Relaxed structures: MnFeGe

Biaxial strain was applied to MnFeGe in the (001) plane. Positive strain is tensile. Indices refer to the conventional cell of the ordered crystal (Pmmn). The atoms and the rest of the lattice relaxed, so that the only stress is the imposed one.

MnFeGe (Pmmn), spin-polarized, relaxed in PBEsol (VASP):
{"group": "Pmmn", "origin": 2, "cell": {"a": 3.127, "b": 3.756, "c": 6.443}, "sites": [["Fe", "2b", 0.25, 0.75, 0.4847], ["Ge", "2a", 0.25, 0.25, 0.2311], ["Mn", "2a", 0.25, 0.25, 0.8567]]}

MnFeGe (Pmmn), spin-polarized, relaxed in LDA (our DFT code):
{"group": "Pmmn", "origin": 2, "cell": {"a": 3.066, "b": 3.724, "c": 6.343}, "sites": [["Fe", "2b", 0.25, 0.75, 0.4843], ["Ge", "2a", 0.25, 0.25, 0.2291], ["Mn", "2a", 0.25, 0.25, 0.8543]]}

MnFeGe (Pmmn), +0.8% biaxial strain in the (001) plane, spin-polarized, relaxed in PBEsol (VASP):
{"group": "Pmmn", "origin": 2, "cell": {"a": 3.154, "b": 3.785, "c": 6.405}, "sites": [["Fe", "2b", 0.25, 0.75, 0.4847], ["Ge", "2a", 0.25, 0.25, 0.2313], ["Mn", "2a", 0.25, 0.25, 0.8546]]}

MnFeGe (Pmmn), +0.8% biaxial strain in the (001) plane, spin-polarized, relaxed in LDA (our DFT code):
{"group": "Pmmn", "origin": 2, "cell": {"a": 3.09, "b": 3.755, "c": 6.304}, "sites": [["Fe", "2b", 0.25, 0.75, 0.4842], ["Ge", "2a", 0.25, 0.25, 0.2292], ["Mn", "2a", 0.25, 0.25, 0.8521]]}

MnFeGe (Pmmn), +0.8% biaxial strain in the (001) plane, spin-polarized, relaxed in r2SCAN (our DFT code):
{"group": "Pmmn", "origin": 2, "cell": {"a": 3.153, "b": 3.918, "c": 6.569}, "sites": [["Fe", "2b", 0.25, 0.75, 0.4812], ["Ge", "2a", 0.25, 0.25, 0.2352], ["Mn", "2a", 0.25, 0.25, 0.8553]]}

MnFeGe (Pmmn), +1.6% biaxial strain in the (001) plane, spin-polarized, relaxed in PBEsol (VASP):
{"group": "Pmmn", "origin": 2, "cell": {"a": 3.179, "b": 3.815, "c": 6.369}, "sites": [["Fe", "2b", 0.25, 0.75, 0.4847], ["Ge", "2a", 0.25, 0.25, 0.2316], ["Mn", "2a", 0.25, 0.25, 0.8525]]}

MnFeGe (Pmmn), +1.6% biaxial strain in the (001) plane, spin-polarized, relaxed in LDA (our DFT code):
{"group": "Pmmn", "origin": 2, "cell": {"a": 3.115, "b": 3.784, "c": 6.267}, "sites": [["Fe", "2b", 0.25, 0.75, 0.4841], ["Ge", "2a", 0.25, 0.25, 0.2293], ["Mn", "2a", 0.25, 0.25, 0.8498]]}

MnFeGe (Pmmn), +1.6% biaxial strain in the (001) plane, spin-polarized, relaxed in r2SCAN (our DFT code):
{"group": "Pmmn", "origin": 2, "cell": {"a": 3.178, "b": 3.95, "c": 6.543}, "sites": [["Fe", "2b", 0.25, 0.75, 0.481], ["Ge", "2a", 0.25, 0.25, 0.2355], ["Mn", "2a", 0.25, 0.25, 0.8522]]}

MnFeGe (Pmmn), +2.4% biaxial strain in the (001) plane, spin-polarized, relaxed in PBEsol (VASP):
{"group": "Pmmn", "origin": 2, "cell": {"a": 3.204, "b": 3.845, "c": 6.332}, "sites": [["Fe", "2b", 0.25, 0.75, 0.4844], ["Ge", "2a", 0.25, 0.25, 0.2319], ["Mn", "2a", 0.25, 0.25, 0.8503]]}

MnFeGe (Pmmn), +2.4% biaxial strain in the (001) plane, spin-polarized, relaxed in LDA (our DFT code):
{"group": "Pmmn", "origin": 2, "cell": {"a": 3.139, "b": 3.814, "c": 6.231}, "sites": [["Fe", "2b", 0.25, 0.75, 0.4838], ["Ge", "2a", 0.25, 0.25, 0.2294], ["Mn", "2a", 0.25, 0.25, 0.8476]]}

MnFeGe (Pmmn), +2.4% biaxial strain in the (001) plane, spin-polarized, relaxed in r2SCAN (our DFT code):
{"group": "Pmmn", "origin": 2, "cell": {"a": 3.203, "b": 3.981, "c": 6.516}, "sites": [["Fe", "2b", 0.25, 0.75, 0.4809], ["Ge", "2a", 0.25, 0.25, 0.2358], ["Mn", "2a", 0.25, 0.25, 0.8491]]}

MnFeGe (Pmmn), +2.4% biaxial strain in the (001) plane, other dimensions held, spin-polarized, relaxed in PBEsol (VASP):
{"group": "Pmmn", "origin": 2, "cell": {"a": 3.204, "b": 3.845, "c": 6.443}, "sites": [["Fe", "2b", 0.25, 0.75, 0.4846], ["Ge", "2a", 0.25, 0.25, 0.2328], ["Mn", "2a", 0.25, 0.25, 0.8533]]}

MnFeGe (Pmmn), +2.4% biaxial strain in the (001) plane, other dimensions held, spin-polarized, relaxed in LDA (our DFT code):
{"group": "Pmmn", "origin": 2, "cell": {"a": 3.139, "b": 3.814, "c": 6.343}, "sites": [["Fe", "2b", 0.25, 0.75, 0.4841], ["Ge", "2a", 0.25, 0.25, 0.2309], ["Mn", "2a", 0.25, 0.25, 0.8513]]}

MnFeGe (Pmmn), +2.4% biaxial strain in the (001) plane, other dimensions held, spin-polarized, relaxed in r2SCAN (our DFT code):
{"group": "Pmmn", "origin": 2, "cell": {"a": 3.203, "b": 3.981, "c": 6.593}, "sites": [["Fe", "2b", 0.25, 0.75, 0.4807], ["Ge", "2a", 0.25, 0.25, 0.2365], ["Mn", "2a", 0.25, 0.25, 0.8501]]}
